Relaxed structures: CdHg2ZnTe4

In CdHg2ZnTe4, one Cd atom in 4 was replaced by Ga, In or Sb. All runs used one cell of 32 atoms, in which the atoms and the lattice relaxed.

CdHg2ZnTe4 (P-4m2), relaxed in r2SCAN (our DFT code):
{"group": "P-4m2", "cell": {"a": 4.555, "c": 12.949}, "sites": [["Cd", "1c", 0.5, 0.5, 0.5], ["Hg", "2e", 0, 0, 0.2403], ["Te", "2g", 0, 0.5, 0.1096], ["Te", "2g", 0, 0.5, 0.6293], ["Zn", "1b", 0.5, 0.5, 0]]}

CdHg2ZnTe4 (P-4m2), relaxed in vdW-DF2 (VASP):
{"group": "P-4m2", "cell": {"a": 4.757, "c": 13.555}, "sites": [["Cd", "1c", 0.5, 0.5, 0.5], ["Hg", "2e", 0, 0, 0.2411], ["Te", "2g", 0, 0.5, 0.1092], ["Te", "2g", 0, 0.5, 0.6273], ["Zn", "1b", 0.5, 0.5, 0]]}

CdHg2ZnTe4 (P-4m2), relaxed in r2SCAN+SOC (our DFT code):
{"group": "P-4m2", "cell": {"a": 4.549, "c": 12.918}, "sites": [["Cd", "1c", 0.5, 0.5, 0.5], ["Hg", "2e", 0, 0, 0.2402], ["Te", "2g", 0, 0.5, 0.1102], ["Te", "2g", 0, 0.5, 0.6299], ["Zn", "1b", 0.5, 0.5, 0]]}

CdHg2ZnTe4 (P-4m2), relaxed in LDA (CP2K):
{"group": "P-4m2", "cell": {"a": 4.489, "c": 12.734}, "sites": [["Cd", "1c", 0.5, 0.5, 0.5], ["Hg", "2e", 0, 0, 0.2404], ["Te", "2g", 0, 0.5, 0.1096], ["Te", "2g", 0, 0.5, 0.6292], ["Zn", "1b", 0.5, 0.5, 0]]}

Ga substituting for Cd in CdHg2ZnTe4 (P-4m2), 1 in 4, relaxed in r2SCAN (our DFT code):
{"group": "I-4m2", "cell": {"a": 9.101, "c": 25.934}, "sites": [["Cd", "2d", 0, 0.5, 0.75], ["Cd", "4e", 0, 0, 0.2503], ["Ga", "2c", 0, 0.5, 0.25], ["Hg", "16j", 0.2475, 0.2498, 0.3797], ["Te", "8i", 0, 0.2477, 0.9441], ["Te", "8i", 0, 0.25, 0.6857], ["Te", "8i", 0, 0.2515, 0.446], ["Te", "8i", 0, 0.2599, 0.1883], ["Zn", "2a", 0, 0, 0], ["Zn", "2b", 0, 0, 0.5], ["Zn", "4f", 0, 0.5, 0.5018]]}

Ga substituting for Cd in CdHg2ZnTe4 (P-4m2), 1 in 4, relaxed in PBEsol (our DFT code):
{"group": "I-4m2", "cell": {"a": 9.022, "c": 25.649}, "sites": [["Cd", "2d", 0, 0.5, 0.75], ["Cd", "4e", 0, 0, 0.2506], ["Ga", "2c", 0, 0.5, 0.25], ["Hg", "16j", 0.2472, 0.25, 0.3796], ["Te", "8i", 0, 0.2476, 0.9439], ["Te", "8i", 0, 0.2502, 0.6857], ["Te", "8i", 0, 0.2516, 0.446], ["Te", "8i", 0, 0.2587, 0.1881], ["Zn", "2a", 0, 0, 0], ["Zn", "2b", 0, 0, 0.5], ["Zn", "4f", 0, 0.5, 0.5021]]}

Ga substituting for Cd in CdHg2ZnTe4 (P-4m2), 1 in 4, relaxed in vdW-DF2 (VASP):
{"group": "I-4m2", "cell": {"a": 9.505, "c": 27.153}, "sites": [["Cd", "2d", 0, 0.5, 0.75], ["Cd", "4e", 0, 0, 0.2504], ["Ga", "2c", 0, 0.5, 0.25], ["Hg", "16j", 0.2473, 0.2493, 0.3794], ["Te", "8i", 0, 0.2478, 0.9444], ["Te", "8i", 0, 0.2499, 0.6866], ["Te", "8i", 0, 0.2514, 0.4462], ["Te", "8i", 0, 0.2591, 0.1889], ["Zn", "2a", 0, 0, 0], ["Zn", "2b", 0, 0, 0.5], ["Zn", "4f", 0, 0.5, 0.502]]}

Ga substituting for Cd in CdHg2ZnTe4 (P-4m2), 1 in 4, relaxed in HSE06 (our DFT code):
{"group": "I-4m2", "cell": {"a": 9.117, "c": 25.926}, "sites": [["Cd", "2d", 0, 0.5, 0.75], ["Cd", "4e", 0, 0, 0.2504], ["Ga", "2c", 0, 0.5, 0.25], ["Hg", "16j", 0.2481, 0.2498, 0.3793], ["Te", "8i", 0, 0.2483, 0.9436], ["Te", "8i", 0, 0.2501, 0.6856], ["Te", "8i", 0, 0.2511, 0.445], ["Te", "8i", 0, 0.2589, 0.188], ["Zn", "2a", 0, 0, 0], ["Zn", "2b", 0, 0, 0.5], ["Zn", "4f", 0, 0.5, 0.5013]]}

Ga substituting for Cd in CdHg2ZnTe4 (P-4m2), 1 in 4, relaxed in LDA (CP2K):
{"group": "I-4m2", "cell": {"a": 8.971, "c": 25.49}, "sites": [["Cd", "2d", 0, 0.5, 0.75], ["Cd", "4e", 0, 0, 0.2502], ["Ga", "2c", 0, 0.5, 0.25], ["Hg", "16j", 0.2479, 0.2503, 0.3796], ["Te", "8i", 0, 0.2481, 0.9443], ["Te", "8i", 0, 0.25, 0.6856], ["Te", "8i", 0, 0.2512, 0.4459], ["Te", "8i", 0, 0.2577, 0.1877], ["Zn", "2a", 0, 0, 0], ["Zn", "2b", 0, 0, 0.5], ["Zn", "4f", 0, 0.5, 0.5016]]}

In substituting for Cd in CdHg2ZnTe4 (P-4m2), 1 in 4, relaxed in r2SCAN (our DFT code):
{"group": "I-4m2", "cell": {"a": 9.134, "c": 26.069}, "sites": [["Cd", "2d", 0, 0.5, 0.75], ["Cd", "4e", 0, 0, 0.2509], ["Hg", "16j", 0.2456, 0.2495, 0.6191], ["In", "2c", 0, 0.5, 0.25], ["Te", "8i", 0, 0.2491, 0.1848], ["Te", "8i", 0, 0.2497, 0.9456], ["Te", "8i", 0, 0.2501, 0.4456], ["Te", "8i", 0, 0.2503, 0.6859], ["Zn", "2a", 0, 0, 0], ["Zn", "2b", 0, 0, 0.5], ["Zn", "4f", 0, 0.5, 0.5002]]}

In substituting for Cd in CdHg2ZnTe4 (P-4m2), 1 in 4, relaxed in PBEsol (our DFT code):
{"group": "I-4m2", "cell": {"a": 9.055, "c": 25.776}, "sites": [["Cd", "2d", 0, 0.5, 0.75], ["Cd", "4e", 0, 0, 0.2511], ["Hg", "16j", 0.2461, 0.2495, 0.6192], ["In", "2c", 0, 0.5, 0.25], ["Te", "8i", 0, 0.2477, 0.1845], ["Te", "8i", 0, 0.2498, 0.9454], ["Te", "8i", 0, 0.2501, 0.4455], ["Te", "8i", 0, 0.2506, 0.6858], ["Zn", "2a", 0, 0, 0], ["Zn", "2b", 0, 0, 0.5], ["Zn", "4f", 0, 0.5, 0.5002]]}

In substituting for Cd in CdHg2ZnTe4 (P-4m2), 1 in 4, relaxed in vdW-DF2 (VASP):
{"group": "I-4m2", "cell": {"a": 9.54, "c": 27.279}, "sites": [["Cd", "2d", 0, 0.5, 0.75], ["Cd", "4e", 0, 0, 0.2509], ["Hg", "16j", 0.2453, 0.2488, 0.6195], ["In", "2c", 0, 0.5, 0.25], ["Te", "8i", 0, 0.2493, 0.9455], ["Te", "8i", 0, 0.2495, 0.1858], ["Te", "8i", 0, 0.2503, 0.6868], ["Te", "8i", 0, 0.2504, 0.446], ["Zn", "2a", 0, 0, 0], ["Zn", "2b", 0, 0, 0.5], ["Zn", "4f", 0, 0.5, 0.5007]]}

In substituting for Cd in CdHg2ZnTe4 (P-4m2), 1 in 4, relaxed in HSE06 (our DFT code):
{"group": "I-4m2", "cell": {"a": 9.15, "c": 26.053}, "sites": [["Cd", "2d", 0, 0.5, 0.75], ["Cd", "4e", 0, 0, 0.2513], ["Hg", "16j", 0.2462, 0.2493, 0.6195], ["In", "2c", 0, 0.5, 0.25], ["Te", "8i", 0, 0.2493, 0.1851], ["Te", "8i", 0, 0.2496, 0.9447], ["Te", "8i", 0, 0.2502, 0.4449], ["Te", "8i", 0, 0.2507, 0.6856], ["Zn", "2a", 0, 0, 0], ["Zn", "2b", 0, 0, 0.5], ["Zn", "4f", 0, 0.5, 0.5003]]}

In substituting for Cd in CdHg2ZnTe4 (P-4m2), 1 in 4, relaxed in LDA (CP2K):
{"group": "I-4m2", "cell": {"a": 9.0, "c": 25.626}, "sites": [["Cd", "2d", 0, 0.5, 0.75], ["Cd", "4e", 0, 0, 0.251], ["Hg", "16j", 0.2464, 0.2498, 0.6193], ["In", "2c", 0, 0.5, 0.25], ["Te", "8i", 0, 0.2472, 0.1843], ["Te", "8i", 0, 0.2498, 0.4455], ["Te", "8i", 0, 0.2501, 0.9457], ["Te", "8i", 0, 0.2506, 0.6857], ["Zn", "2a", 0, 0, 0], ["Zn", "2b", 0, 0, 0.5], ["Zn", "4f", 0, 0.5, 0.0001]]}

Sb substituting for Cd in CdHg2ZnTe4 (P-4m2), 1 in 4, relaxed in r2SCAN (our DFT code):
{"group": "I-4m2", "cell": {"a": 9.13, "c": 26.357}, "sites": [["Cd", "2d", 0, 0.5, 0.75], ["Cd", "4e", 0, 0, 0.2507], ["Hg", "16j", 0.2417, 0.2516, 0.6179], ["Sb", "2c", 0, 0.5, 0.25], ["Te", "8i", 0, 0.2399, 0.1807], ["Te", "8i", 0, 0.2485, 0.4453], ["Te", "8i", 0, 0.2505, 0.686], ["Te", "8i", 0, 0.2519, 0.9469], ["Zn", "2a", 0, 0, 0], ["Zn", "2b", 0, 0, 0.5], ["Zn", "4f", 0, 0.5, 0.0016]]}

Sb substituting for Cd in CdHg2ZnTe4 (P-4m2), 1 in 4, relaxed in PBEsol (our DFT code):
{"group": "I-4m2", "cell": {"a": 9.054, "c": 26.041}, "sites": [["Cd", "2d", 0, 0.5, 0.75], ["Cd", "4e", 0, 0, 0.2516], ["Hg", "16j", 0.2426, 0.2511, 0.6181], ["Sb", "2c", 0, 0.5, 0.25], ["Te", "8i", 0, 0.2382, 0.1809], ["Te", "8i", 0, 0.2489, 0.4453], ["Te", "8i", 0, 0.2512, 0.6857], ["Te", "8i", 0, 0.2514, 0.9466], ["Zn", "2a", 0, 0, 0], ["Zn", "2b", 0, 0, 0.5], ["Zn", "4f", 0, 0.5, 0.0012]]}

Sb substituting for Cd in CdHg2ZnTe4 (P-4m2), 1 in 4, relaxed in vdW-DF2 (VASP):
{"group": "I-4m2", "cell": {"a": 9.552, "c": 27.494}, "sites": [["Cd", "2d", 0, 0.5, 0.75], ["Cd", "4e", 0, 0, 0.2519], ["Hg", "16j", 0.242, 0.2494, 0.6184], ["Sb", "2c", 0, 0.5, 0.25], ["Te", "8i", 0, 0.241, 0.1831], ["Te", "8i", 0, 0.2499, 0.4463], ["Te", "8i", 0, 0.2502, 0.9462], ["Te", "8i", 0, 0.2513, 0.6867], ["Zn", "2a", 0, 0, 0], ["Zn", "2b", 0, 0, 0.5], ["Zn", "4f", 0, 0.5, 0.5002]]}

Sb substituting for Cd in CdHg2ZnTe4 (P-4m2), 1 in 4, relaxed in r2SCAN+SOC (our DFT code):
{"group": "I-4m2", "cell": {"a": 9.118, "c": 26.283}, "sites": [["Cd", "2d", 0, 0.5, 0.75], ["Cd", "4e", 0, 0, 0.2509], ["Hg", "16j", 0.2422, 0.2518, 0.6179], ["Sb", "2c", 0, 0.5, 0.25], ["Te", "8i", 0, 0.2389, 0.1803], ["Te", "8i", 0, 0.2483, 0.4449], ["Te", "8i", 0, 0.2507, 0.6855], ["Te", "8i", 0, 0.2521, 0.9468], ["Zn", "2a", 0, 0, 0], ["Zn", "2b", 0, 0, 0.5], ["Zn", "4f", 0, 0.5, 0.0018]]}

Sb substituting for Cd in CdHg2ZnTe4 (P-4m2), 1 in 4, relaxed in HSE06 (our DFT code):
{"group": "I-4m2", "cell": {"a": 9.146, "c": 26.333}, "sites": [["Cd", "2d", 0, 0.5, 0.75], ["Cd", "4e", 0, 0, 0.2512], ["Hg", "16j", 0.2427, 0.2515, 0.6184], ["Sb", "2c", 0, 0.5, 0.25], ["Te", "8i", 0, 0.2404, 0.1812], ["Te", "8i", 0, 0.2486, 0.4445], ["Te", "8i", 0, 0.2508, 0.6856], ["Te", "8i", 0, 0.2518, 0.946], ["Zn", "2a", 0, 0, 0], ["Zn", "2b", 0, 0, 0.5], ["Zn", "4f", 0, 0.5, 0.0014]]}

Sb substituting for Cd in CdHg2ZnTe4 (P-4m2), 1 in 4, relaxed in LDA (CP2K):
{"group": "I-4m2", "cell": {"a": 8.998, "c": 25.906}, "sites": [["Cd", "2d", 0, 0.5, 0.75], ["Cd", "4e", 0, 0, 0.2513], ["Hg", "16j", 0.2425, 0.2518, 0.6181], ["Sb", "2c", 0, 0.5, 0.25], ["Te", "8i", 0, 0.2375, 0.1805], ["Te", "8i", 0, 0.2484, 0.4452], ["Te", "8i", 0, 0.2511, 0.6857], ["Te", "8i", 0, 0.252, 0.947], ["Zn", "2a", 0, 0, 0], ["Zn", "2b", 0, 0, 0.5], ["Zn", "4f", 0, 0.5, 0.0018]]}
